Relaxed structures: Mg2ScZn

Films of Mg2ScZn with (100) faces were cut to different thicknesses. Each has the bulk's composition, and bare surfaces. Indices refer to the conventional cell of the ordered crystal (I4/mmm). On the tetragonal axes of the simpler crystal in which Mg and Sc aren't told apart, (100) is of the type {110}. The in-plane lattice was held at the bulk's, and all atoms relaxed.

The (100) surface of Mg2ScZn (I4/mmm), 4.5 Å film, relaxed in r2SCAN:
16
Lattice="15.5928 0 0 0 4.5532 0 0 0 15.2604" pbc="T T F"
Mg 0 0 6.148
Mg 2.453 2.277 6.195
Mg 13.14 2.277 6.195
Zn 4.189 0 6.421
Zn 11.404 0 6.421
Mg 7.796 0 6.994
Sc 5.615 2.277 6.974
Sc 9.978 2.277 6.974
Sc 2.181 0 8.287
Sc 13.411 0 8.287
Mg 0 2.277 8.266
Zn 3.608 2.277 8.839
Zn 11.985 2.277 8.839
Mg 5.344 0 9.065
Mg 10.249 0 9.065
Mg 7.796 2.277 9.112

The (100) surface of Mg2ScZn (I4/mmm), 4.5 Å film, relaxed in PBEsol:
16
Lattice="15.5135 0 0 0 4.5207 0 0 0 15.2604" pbc="T T F"
Mg 0 0 6.085
Mg 2.478 2.26 6.139
Mg 13.036 2.26 6.139
Zn 4.223 0 6.425
Zn 11.29 0 6.425
Mg 7.757 0 6.992
Sc 5.583 2.26 7.066
Sc 9.93 2.26 7.066
Sc 2.173 0 8.194
Sc 13.34 0 8.194
Mg 0 2.26 8.268
Zn 3.534 2.26 8.836
Zn 11.98 2.26 8.836
Mg 5.279 0 9.122
Mg 10.235 0 9.122
Mg 7.757 2.26 9.176

The (100) surface of Mg2ScZn (I4/mmm), 6.8 Å film, relaxed in r2SCAN:
24
Lattice="15.5928 0 0 0 4.5532 0 0 0 17.5208" pbc="T T F"
Zn 3.806 0 6.42
Zn 11.787 0 6.42
Mg 2.211 2.277 6.442
Mg 13.382 2.277 6.442
Mg 0 0 6.565
Mg 7.796 0 6.635
Sc 5.45 2.277 6.585
Sc 10.143 2.277 6.585
Sc 2.245 0 8.76
Mg 5.489 0 8.76
Mg 10.104 0 8.76
Sc 13.348 0 8.76
Mg 0 2.277 8.76
Zn 3.793 2.277 8.76
Mg 7.796 2.277 8.76
Zn 11.799 2.277 8.76
Mg 7.796 0 10.885
Sc 5.45 2.277 10.935
Sc 10.143 2.277 10.935
Mg 0 0 10.956
Zn 3.806 0 11.101
Zn 11.787 0 11.101
Mg 2.211 2.277 11.079
Mg 13.382 2.277 11.079

The (100) surface of Mg2ScZn (I4/mmm), 6.8 Å film, relaxed in PBEsol:
24
Lattice="15.5135 0 0 0 4.5207 0 0 0 17.5208" pbc="T T F"
Zn 3.82 0 6.458
Zn 11.694 0 6.458
Mg 2.213 2.26 6.453
Mg 13.301 2.26 6.453
Mg 0 0 6.58
Mg 7.757 0 6.588
Sc 5.44 2.26 6.608
Sc 10.073 2.26 6.608
Sc 2.24 0 8.76
Mg 5.49 0 8.76
Mg 10.024 0 8.76
Sc 13.274 0 8.76
Mg 0 2.26 8.76
Zn 3.793 2.26 8.76
Mg 7.757 2.26 8.76
Zn 11.72 2.26 8.76
Mg 0 0 10.94
Mg 7.757 0 10.932
Sc 5.44 2.26 10.913
Sc 10.073 2.26 10.913
Zn 3.82 0 11.063
Zn 11.694 0 11.063
Mg 2.213 2.26 11.068
Mg 13.301 2.26 11.068

The (100) surface of Mg2ScZn (I4/mmm), 9.0 Å film, relaxed in r2SCAN:
32
Lattice="15.5928 0 0 0 4.5532 0 0 0 19.7812" pbc="T T F"
Mg 2.404 2.277 6.434
Mg 13.189 2.277 6.434
Mg 0 0 6.546
Zn 4.114 0 6.456
Zn 11.478 0 6.456
Mg 7.796 0 6.634
Sc 5.654 2.277 6.551
Sc 9.939 2.277 6.551
Sc 2.359 0 8.637
Sc 13.234 0 8.637
Mg 0 2.277 8.595
Zn 3.997 2.277 8.743
Zn 11.596 2.277 8.743
Mg 5.625 0 8.859
Mg 9.968 0 8.859
Mg 7.796 2.277 8.897
Mg 0 0 10.885
Mg 2.171 2.277 10.922
Mg 13.422 2.277 10.922
Zn 3.799 0 11.038
Zn 11.794 0 11.038
Sc 5.437 2.277 11.144
Sc 10.156 2.277 11.144
Mg 7.796 0 11.186
Mg 0 2.277 13.147
Sc 2.143 0 13.23
Sc 13.45 0 13.23
Mg 7.796 2.277 13.235
Mg 5.392 0 13.347
Mg 10.2 0 13.347
Zn 3.682 2.277 13.326
Zn 11.911 2.277 13.326

The (100) surface of Mg2ScZn (I4/mmm), 9.0 Å film, relaxed in PBEsol:
32
Lattice="15.5135 0 0 0 4.5207 0 0 0 19.7812" pbc="T T F"
Mg 2.406 2.26 6.439
Mg 13.107 2.26 6.439
Mg 0 0 6.542
Zn 4.118 0 6.488
Zn 11.395 0 6.488
Mg 7.757 0 6.614
Sc 5.638 2.26 6.595
Sc 9.875 2.26 6.595
Sc 2.35 0 8.628
Sc 13.164 0 8.628
Mg 0 2.26 8.588
Zn 3.983 2.26 8.762
Zn 11.531 2.26 8.762
Mg 5.608 0 8.879
Mg 9.905 0 8.879
Mg 7.757 2.26 8.92
Mg 0 0 10.862
Mg 2.148 2.26 10.902
Mg 13.365 2.26 10.902
Zn 3.774 0 11.019
Zn 11.74 0 11.019
Mg 7.757 0 11.193
Sc 5.407 2.26 11.153
Sc 10.107 2.26 11.153
Sc 2.119 0 13.187
Sc 13.395 0 13.187
Mg 0 2.26 13.167
Mg 7.757 2.26 13.239
Mg 5.351 0 13.342
Mg 10.163 0 13.342
Zn 3.638 2.26 13.294
Zn 11.875 2.26 13.294

The (100) surface of Mg2ScZn (I4/mmm), 11.3 Å film, relaxed in r2SCAN:
40
Lattice="15.5928 0 0 0 4.5532 0 0 0 22.0416" pbc="T T F"
Zn 3.931 0 6.405
Zn 11.662 0 6.405
Mg 2.297 2.277 6.456
Sc 5.521 2.277 6.505
Sc 10.072 2.277 6.505
Mg 13.296 2.277 6.456
Mg 0 0 6.592
Mg 7.796 0 6.594
Sc 2.296 0 8.718
Sc 13.297 0 8.718
Mg 0 2.277 8.716
Zn 3.901 2.277 8.749
Mg 7.796 2.277 8.748
Zn 11.691 2.277 8.749
Mg 5.564 0 8.755
Mg 10.029 0 8.755
Mg 0 0 11.021
Zn 3.877 0 11.021
Mg 7.796 0 11.021
Zn 11.716 0 11.021
Mg 2.187 2.277 11.021
Sc 5.493 2.277 11.021
Sc 10.1 2.277 11.021
Mg 13.405 2.277 11.021
Sc 2.296 0 13.323
Mg 5.564 0 13.287
Mg 10.029 0 13.287
Sc 13.297 0 13.323
Mg 0 2.277 13.326
Zn 3.901 2.277 13.293
Mg 7.796 2.277 13.294
Zn 11.691 2.277 13.293
Mg 0 0 15.449
Mg 7.796 0 15.447
Sc 5.521 2.277 15.536
Sc 10.072 2.277 15.536
Zn 3.931 0 15.636
Zn 11.662 0 15.636
Mg 2.297 2.277 15.586
Mg 13.296 2.277 15.586

The (100) surface of Mg2ScZn (I4/mmm), 11.3 Å film, relaxed in PBEsol:
40
Lattice="15.5135 0 0 0 4.5207 0 0 0 22.0416" pbc="T T F"
Zn 3.935 0 6.457
Zn 11.578 0 6.457
Mg 2.292 2.26 6.476
Mg 13.222 2.26 6.476
Mg 0 0 6.612
Mg 7.757 0 6.582
Sc 5.508 2.26 6.553
Sc 10.005 2.26 6.553
Sc 2.283 0 8.726
Sc 13.231 0 8.726
Mg 0 2.26 8.733
Mg 5.545 0 8.778
Mg 9.968 0 8.778
Zn 3.885 2.26 8.766
Mg 7.757 2.26 8.768
Zn 11.629 2.26 8.766
Mg 0 0 11.021
Zn 3.851 0 11.021
Mg 7.757 0 11.021
Zn 11.663 0 11.021
Mg 2.176 2.26 11.021
Sc 5.466 2.26 11.021
Sc 10.048 2.26 11.021
Mg 13.338 2.26 11.021
Sc 2.283 0 13.315
Mg 5.545 0 13.263
Mg 9.968 0 13.263
Sc 13.231 0 13.315
Mg 0 2.26 13.309
Zn 3.885 2.26 13.275
Mg 7.757 2.26 13.274
Zn 11.629 2.26 13.275
Mg 0 0 15.429
Mg 7.757 0 15.459
Sc 5.508 2.26 15.488
Sc 10.005 2.26 15.488
Zn 3.935 0 15.585
Zn 11.578 0 15.585
Mg 2.292 2.26 15.566
Mg 13.222 2.26 15.566
